Relaxed structures: ZrNbC2

Films of ZrNbC2 with (10-10) faces were cut to different thicknesses. Each has the bulk's composition, and bare surfaces. Indices refer to the conventional cell of the ordered crystal (R-3m). On the cubic axes of the simpler crystal in which Zr and Nb aren't told apart, (10-10) is of the type {211}. The in-plane lattice was held at the bulk's, and all atoms relaxed.

The (10-10) surface of ZrNbC2 (R-3m), 3.7 Å film, relaxed in PBEsol (GPAW):
16
Lattice="3.2107 0 0 0 15.7953 0 0 0 15.7837" pbc="T T F"
C 0 2.008 6.703
Zr 1.605 11.019 6.692
Nb 1.605 3.322 6.919
C 0 9.558 6.923
C 1.605 13.485 6.932
Zr 1.605 15.787 7.127
C 1.605 5.571 7.259
Nb 1.605 7.782 7.596
Nb 0 13.278 8.188
C 0 15.489 8.524
Zr 0 5.274 8.657
Nb 0 1.943 8.865
C 0 7.576 8.852
C 1.605 11.503 8.861
C 1.605 3.257 9.081
Zr 0 10.041 9.092

The (10-10) surface of ZrNbC2 (R-3m), 4.6 Å film, relaxed in PBEsol (GPAW):
20
Lattice="3.2107 0 0 0 15.7953 0 0 0 16.7116" pbc="T T F"
C 1.605 6.757 6.594
Nb 1.605 2.615 6.719
C 1.605 14.243 6.71
Zr 1.605 10.489 6.762
Zr 0 5.444 7.177
C 0 1.475 7.43
Nb 0 13.247 7.399
C 0 9.292 7.543
C 1.605 3.971 8.178
Zr 1.605 0 8.356
Nb 1.605 7.898 8.356
C 1.605 11.824 8.534
C 0 6.504 9.169
Nb 0 2.548 9.312
C 0 14.321 9.282
Zr 0 10.352 9.535
Zr 1.605 5.307 9.949
C 1.605 1.552 10.001
Nb 1.605 13.18 9.992
C 1.605 9.038 10.118

The (10-10) surface of ZrNbC2 (R-3m), 5.6 Å film, relaxed in PBEsol (GPAW):
24
Lattice="3.2107 0 0 0 15.7953 0 0 0 17.6395" pbc="T T F"
C 1.605 14.117 6.629
Nb 1.605 2.703 6.691
C 1.605 6.702 6.767
Zr 1.605 10.476 6.824
C 0 1.524 7.204
Zr 0 5.431 7.394
Nb 0 13.192 7.476
C 0 9.299 7.593
Zr 1.605 15.753 8.052
C 1.605 3.917 8.306
Nb 1.605 7.883 8.35
C 1.605 11.815 8.527
C 0 14.511 9.113
Nb 0 2.648 9.289
C 0 6.613 9.333
Zr 0 10.572 9.587
C 1.605 1.232 10.046
Zr 1.605 5.099 10.246
Nb 1.605 13.134 10.164
C 1.605 9.006 10.435
Zr 0 0.054 10.815
C 0 3.828 10.873
Nb 0 7.827 10.948
C 0 12.209 11.01
